ZrW3B4 (Pmm2)

ZrW3B4 was derived from TaW3B4 (Pmm2) by replacing Ta by Zr.

We optimised the atoms and lattice with plane-wave r2SCAN in our DFT code, keeping the symmetry. For comparison we relaxed it with PBEsol (our DFT code) and the machine-learned potential PET-OMAD-S.

Computing times, on virtual CPUs of a shared AMD EPYC server
Method | k-points | One run
r2SCAN (our DFT code) | 12×12×4 | 1.9 min on 1 CPU
PBEsol (our DFT code) | 12×12×4 | 50 s on 1 CPU
LAK (VASP) | 12×12×4 | not given
HSE06 (our DFT code) | 10×10×3 | 2.1 min on 2 CPUs
HISS (our DFT code) | 10×10×3 | 2.2 min on 2 CPUs
PET-OMAD-S | n/a | under 1 s on 1 CPU
One run is the wall time to compute the 8-atom cell from scratch, at fixed geometry with those k-points, plus any analysis of its bands, orbitals and charges, which differs between methods.

The resistivity is only the part that phonons cause in a perfect, ordered crystal, by the Boltzmann equation with harmonic phonons and no thermal expansion. In tests, half of 74 compounds measured 1.1 to 2 times r2SCAN's value, or 1.2 to 2.1 times PBEsol's, in part from their defects. A quarter measured more, carbides often several times as much, and a few about a third less than was computed. Spin-orbit coupling is left out, and can matter with W: in tests with Ta, W, Re, Ir and Pt, leaving it out put the resistivity 4 to 36% low. The mean over directions is the inverse of the mean conductivity, and is near a polycrystal's value.

The crystal is orthorhombic (Pmm2). Its primitive cell in extended XYZ format, in Å:
8
Lattice="3.1205 0 0 0 3.2258 0 0 0 8.7592" pbc="T T T"
B 0 0 6.11
B 0 1.613 1.87
B 1.56 0 5.063
B 1.56 1.613 0.96
Zr 0 0 8.739
W 0 1.613 4.347
W 1.56 0 2.611
W 1.56 1.613 6.759

Method | Formation energy (eV/atom) | Volume per atom (Å³) | Resistivity from phonons at 300 K (mean over directions), in μΩ cm | Bulk modulus (GPa)
r2SCAN | −0.504 | 11.02 | 23.3 | n/a
PBEsol | −0.544 | 10.87 | 21.7 | 296
PET-OMAD-S | −0.548 | 10.86 | n/a | 268

It has no band gap in r2SCAN, and the states at the Fermi level are mainly W d and Zr d. It has none in HSE06 or HISS either. GAM in the program VASP disagrees on the formation energy, giving −0.733 eV/atom.

At 0 K, r2SCAN finds no imaginary vibration in a supercell of 256 atoms.